Monoclinic In2Hf2O7 from first principles

In2Hf2O7 was modelled from In2Ge2O7 (C2/m) by replacing Ge by Hf.

The geometry is from PBEsol (VASP, 520 eV cutoff) under symmetry constraints. Single-point runs followed with the hybrid HSE06@PBE (GPAW) and r2SCAN (GPAW). Values from the machine-learned potential SevenNet-l3i5 follow a separate relaxation.

Computing times, on virtual CPUs of a shared server
Method | k-points | One run
PBEsol (VASP) | 5×5×6 | not given
r2SCAN (GPAW) | 5×5×6 | 6.6 min on 8 CPUs
HSE06@PBE (GPAW) | 3×3×3 | 3.2 min on 4 CPUs
SevenNet-l3i5 | n/a | under 1 s on 1 CPU
One run is the wall time to compute the 11-atom cell from scratch, at fixed geometry with those k-points, plus any analysis of its bands, orbitals and charges, which differs between methods.

{"space_group": "C2/m (No. 12)", "abc_angstrom": [6.753, 9.033, 5.469], "angles": [90, 99.66, 90], "sites": [["O", "8j", 0.234, 0.1823, 0.2055], ["O", "2c", 0, 0, 0.5], ["O", "4i", 0.5575, 0, 0.2638], ["Hf", "4i", 0.2581, 0, 0.403], ["In", "4g", 0, 0.3077, 0]]}

Hf has 5 O at 1.91 to 2.28 Å; In has 6 O at 2.11 to 2.28 Å.

Property | Method and value
Band gap (eV) | PBEsol gives 2.61, HSE06@PBE gives 4.25, r2SCAN gives 3.24
Formation energy (eV/atom) | PBEsol gives −2.585, SevenNet-l3i5 gives −2.529
Volume per atom (Å³) | PBEsol gives 14.95, SevenNet-l3i5 gives 15.59
Mean static permittivity | PBEsol gives 11.5
Harmonic-mean electron mass (m_e) | PBEsol gives 0.461
Long-wavelength refractive index | PBEsol gives 1.99
Highest TO phonon at Γ (cm⁻¹) | PBEsol gives 910, SevenNet-l3i5 gives 876

In PBEsol the gap is direct; the valence edge is mainly O p.

At 0 K, PBEsol finds it unstable against strain.